Relaxed structures: Mg2Cd4S3Se3

Biaxial strain was applied to Mg2Cd4S3Se3 in the (0001) plane. Positive strain is tensile. Indices refer to the conventional cell of the ordered crystal (P3m1). The atoms and the rest of the lattice relaxed, so that the only stress is the imposed one.

Mg2Cd4S3Se3 (P3m1), -1% biaxial strain in the (0001) plane, relaxed in r2SCAN:
{"group": "P3m1", "cell": {"a": 4.166, "c": 20.696}, "sites": [["Cd", "1a", 0, 0, 0.5069], ["Cd", "1c", "2/3", "1/3", 0.001], ["Cd", "1c", "2/3", "1/3", 0.3294], ["Cd", "1c", "2/3", "1/3", 0.6704], ["Mg", "1a", 0, 0, 0.1703], ["Mg", "1a", 0, 0, 0.8266], ["S", "1a", 0, 0, 0.2887], ["S", "1a", 0, 0, 0.6296], ["S", "1c", "2/3", "1/3", 0.7935], ["Se", "1a", 0, 0, 0.9511], ["Se", "1c", "2/3", "1/3", 0.1288], ["Se", "1c", "2/3", "1/3", 0.4576]]}

Mg2Cd4S3Se3 (P3m1), -1% biaxial strain in the (0001) plane, relaxed in PBEsol:
{"group": "P3m1", "cell": {"a": 4.14, "c": 20.542}, "sites": [["Cd", "1a", 0, 0, 0.5071], ["Cd", "1c", "2/3", "1/3", 0.0007], ["Cd", "1c", "2/3", "1/3", 0.33], ["Cd", "1c", "2/3", "1/3", 0.6698], ["Mg", "1a", 0, 0, 0.1707], ["Mg", "1a", 0, 0, 0.8259], ["S", "1a", 0, 0, 0.2899], ["S", "1a", 0, 0, 0.6296], ["S", "1c", "2/3", "1/3", 0.7927], ["Se", "1a", 0, 0, 0.9513], ["Se", "1c", "2/3", "1/3", 0.1283], ["Se", "1c", "2/3", "1/3", 0.458]]}

Mg2Cd4S3Se3 (P3m1), +1% biaxial strain in the (0001) plane, relaxed in r2SCAN:
{"group": "P3m1", "cell": {"a": 4.25, "c": 20.321}, "sites": [["Cd", "1a", 0, 0, 0.5054], ["Cd", "1c", "2/3", "1/3", 0.3279], ["Cd", "1c", "2/3", "1/3", 0.6689], ["Cd", "1c", "2/3", "1/3", 0.9995], ["Mg", "1a", 0, 0, 0.1693], ["Mg", "1a", 0, 0, 0.8253], ["S", "1a", 0, 0, 0.2902], ["S", "1a", 0, 0, 0.631], ["S", "1c", "2/3", "1/3", 0.7947], ["Se", "1a", 0, 0, 0.9525], ["Se", "1c", "2/3", "1/3", 0.1304], ["Se", "1c", "2/3", "1/3", 0.4591]]}

Mg2Cd4S3Se3 (P3m1), +1% biaxial strain in the (0001) plane, relaxed in PBEsol:
{"group": "P3m1", "cell": {"a": 4.224, "c": 20.151}, "sites": [["Cd", "1a", 0, 0, 0.5055], ["Cd", "1c", "2/3", "1/3", 0.3282], ["Cd", "1c", "2/3", "1/3", 0.6684], ["Cd", "1c", "2/3", "1/3", 0.9992], ["Mg", "1a", 0, 0, 0.1696], ["Mg", "1a", 0, 0, 0.8243], ["S", "1a", 0, 0, 0.2914], ["S", "1a", 0, 0, 0.6311], ["S", "1c", "2/3", "1/3", 0.7941], ["Se", "1a", 0, 0, 0.9526], ["Se", "1c", "2/3", "1/3", 0.1299], ["Se", "1c", "2/3", "1/3", 0.4595]]}

Mg2Cd4S3Se3 (P3m1), +2% biaxial strain in the (0001) plane, relaxed in r2SCAN:
{"group": "P3m1", "cell": {"a": 4.292, "c": 20.128}, "sites": [["Cd", "1a", 0, 0, 0.5046], ["Cd", "1c", "2/3", "1/3", 0.3271], ["Cd", "1c", "2/3", "1/3", 0.6682], ["Cd", "1c", "2/3", "1/3", 0.9987], ["Mg", "1a", 0, 0, 0.1689], ["Mg", "1a", 0, 0, 0.8245], ["S", "1a", 0, 0, 0.2909], ["S", "1a", 0, 0, 0.6318], ["S", "1c", "2/3", "1/3", 0.7952], ["Se", "1a", 0, 0, 0.9532], ["Se", "1c", "2/3", "1/3", 0.1311], ["Se", "1c", "2/3", "1/3", 0.4598]]}

Mg2Cd4S3Se3 (P3m1), +2% biaxial strain in the (0001) plane, relaxed in PBEsol:
{"group": "P3m1", "cell": {"a": 4.266, "c": 19.95}, "sites": [["Cd", "1a", 0, 0, 0.5048], ["Cd", "1c", "2/3", "1/3", 0.3273], ["Cd", "1c", "2/3", "1/3", 0.6678], ["Cd", "1c", "2/3", "1/3", 0.9983], ["Mg", "1a", 0, 0, 0.1691], ["Mg", "1a", 0, 0, 0.8235], ["S", "1a", 0, 0, 0.2921], ["S", "1a", 0, 0, 0.632], ["S", "1c", "2/3", "1/3", 0.7948], ["Se", "1a", 0, 0, 0.9533], ["Se", "1c", "2/3", "1/3", 0.1308], ["Se", "1c", "2/3", "1/3", 0.4603]]}

Mg2Cd4S3Se3 (P3m1), +2% biaxial strain in the (0001) plane, other dimensions held, relaxed in r2SCAN:
{"group": "P3m1", "cell": {"a": 4.292, "c": 20.511}, "sites": [["Cd", "1a", 0, 0, 0.5052], ["Cd", "1c", "2/3", "1/3", 0.3281], ["Cd", "1c", "2/3", "1/3", 0.6687], ["Cd", "1c", "2/3", "1/3", 0.9994], ["Mg", "1a", 0, 0, 0.1695], ["Mg", "1a", 0, 0, 0.8255], ["S", "1a", 0, 0, 0.2903], ["S", "1a", 0, 0, 0.6308], ["S", "1c", "2/3", "1/3", 0.7942], ["Se", "1a", 0, 0, 0.9528], ["Se", "1c", "2/3", "1/3", 0.1303], ["Se", "1c", "2/3", "1/3", 0.4592]]}

Mg2Cd4S3Se3 (P3m1), +2% biaxial strain in the (0001) plane, other dimensions held, relaxed in PBEsol:
{"group": "P3m1", "cell": {"a": 4.266, "c": 20.347}, "sites": [["Cd", "1a", 0, 0, 0.5054], ["Cd", "1c", "2/3", "1/3", 0.3285], ["Cd", "1c", "2/3", "1/3", 0.6682], ["Cd", "1c", "2/3", "1/3", 0.9991], ["Mg", "1a", 0, 0, 0.1698], ["Mg", "1a", 0, 0, 0.8246], ["S", "1a", 0, 0, 0.2915], ["S", "1a", 0, 0, 0.6308], ["S", "1c", "2/3", "1/3", 0.7935], ["Se", "1a", 0, 0, 0.9529], ["Se", "1c", "2/3", "1/3", 0.1298], ["Se", "1c", "2/3", "1/3", 0.4597]]}
